Zn3SnSeTe3 (P4/mmm)

This crystal was modelled from Pb3SnSeTe3 (P4/mmm; itself made from Pb3SnTe4 by substitution) by replacing Pb by Zn.

Method
Our DFT code relaxed the cell in r2SCAN, with our DFT code's soft PAW datasets, plane waves to 500 eV, Gaussian smearing of 0.1 eV. A copy was also relaxed with PBEsol (our DFT code), the machine-learned potential PET-OMAD-S and OFR2 (VASP).

Computing times, on virtual CPUs of a shared AMD EPYC server
Method | k-points | One run
r2SCAN (our DFT code) | 9×9×3 | 46 s on 1 CPU
PBEsol (our DFT code) | 9×9×3 | 30 s on 1 CPU
SCAN (VASP) | 9×9×3 | not given
OFR2 (VASP) | 9×9×3 | not given
HSEsol (our DFT code) | 9×9×3 | 33 s on 8 CPUs
HSE06 (our DFT code) | 9×9×3 | 33 s on 8 CPUs
PET-OMAD-S | n/a | under 1 s on 1 CPU
One run is the wall time to compute the 8-atom cell from scratch, at fixed geometry with those k-points, plus any analysis of its bands, orbitals and charges, which differs between methods.

A machine-learned potential finds that this structure, once disturbed, distorts and gains at least 163 meV per atom. OFR2 is an orbital-free form of r2SCAN, made for metals, which takes the density's Laplacian in place of the kinetic energy density. The density of states is a broadened average over interpolated bands, and can be 20% or more from the value at the Fermi level itself.

Structure
The crystal is tetragonal (P4/mmm). Its primitive cell in fractional coordinates:
a, b, c = 4.145, 4.145, 11.556 Å; α, β, γ = 90°, 90°, 90°
Se 0.5 0.5 0.5
Sn 0 0 0
Te 0 0 0.2663
Te 0.5 0.5 0
Te 0 0 0.7337
Zn 0.5 0.5 0.7217
Zn 0 0 0.5
Zn 0.5 0.5 0.2783

Properties
Formation energy (eV/atom): r2SCAN gives −0.251, PBEsol gives −0.192, PET-OMAD-S gives −0.193, OFR2 gives −0.229
Volume per atom (Å³): r2SCAN gives 24.82, PBEsol gives 23.96, PET-OMAD-S gives 23.95, OFR2 gives 24.04
Bulk modulus (GPa): PBEsol gives 57, PET-OMAD-S gives 54
Density of states at E_F (states/eV per atom): r2SCAN gives 0.20, PBEsol gives 0.23, OFR2 gives 0.22
Shear modulus (GPa): PBEsol gives 28, PET-OMAD-S gives 26
Debye temperature from elasticity (K): PBEsol gives 234, PET-OMAD-S gives 229
Highest phonon at Γ (cm⁻¹): r2SCAN gives 174, PBEsol gives 182, PET-OMAD-S gives 180

It has no band gap in r2SCAN. It has none in HSEsol or HSE06 either.

Stability
At 0 K, r2SCAN finds it unstable, with imaginary vibration at the zone centre (down to 114i cm⁻¹).